Crystal record: Hf3Ni6Zn2Ga (Immm)

This crystal was derived from HfRh2Zn (Fm-3m) by replacing 33.3% of the Zn by Ga in an ordered pattern, then replacing Rh by Ni.

We optimised the atoms and lattice with plane-wave r2SCAN in our DFT code, keeping the symmetry. For comparison we relaxed it with the hybrid HSE06 (our DFT code), PBEsol (our DFT code) and the machine-learned potential MACE-MPA-0.

Computing times, on virtual CPUs of a shared AMD EPYC server
Method | k-points | One run
r2SCAN (our DFT code) | 7×7×7 | 2.2 min on 1 CPU
PBEsol (our DFT code) | 7×7×7 | 84 s on 1 CPU
OFR2 (VASP) | 7×7×7 | not given
r2SCAN+rVV10 (VASP) | 7×7×7 | not given
HSE06 (our DFT code) | 7×7×7 | 48 s on 16 CPUs
HSEsol (our DFT code) | 7×7×7 | 47 s on 16 CPUs
MACE-MPA-0 | n/a | under 1 s on 1 CPU
One run is the wall time to compute the 12-atom cell from scratch, at fixed geometry with those k-points, plus any analysis of its bands, orbitals and charges, which differs between methods.

The properties listed below are for a state with no moment on Ni. HSE06 tends to make a metal's bands too wide and its moments too large, so a GGA is often nearer to measurement. The density of states is a broadened average over interpolated bands, and can be 20% or more from the value at the Fermi level itself.

{"space_group": "Immm (No. 71)", "abc_angstrom": [4.255, 6.007, 12.763], "angles": [90, 90, 90], "sites": [["Ga", "2d", 0, 0.5, 0], ["Zn", "4j", 0.5, 0, 0.166], ["Ni", "4h", 0, 0.2462, 0.5], ["Ni", "8l", 0, 0.2518, 0.1656], ["Hf", "2a", 0, 0, 0], ["Hf", "4i", 0, 0, 0.3313]]}

Property | r2SCAN | HSE06 | PBEsol | MACE-MPA-0
Formation energy (eV/atom) | −0.464 | −0.459 | −0.485 | −0.479
Volume per atom (Å³) | 13.59 | 13.77 | 13.44 | 13.99
Bulk modulus (GPa) | n/a | n/a | 174 | 148
Density of states within 0.4 eV of E_F (states/eV per atom) | 0.64 | 0.49 | 0.67 | n/a
Shear modulus (GPa) | n/a | n/a | 49 | 28
Debye temperature from elasticity (K) | n/a | n/a | 296 | 226
Highest phonon at Γ (cm⁻¹) | 211 | n/a | 211 | 195

It has no band gap in r2SCAN. It has none in HSE06 or HSEsol either.

At 0 K, r2SCAN finds no imaginary vibration at the zone centre.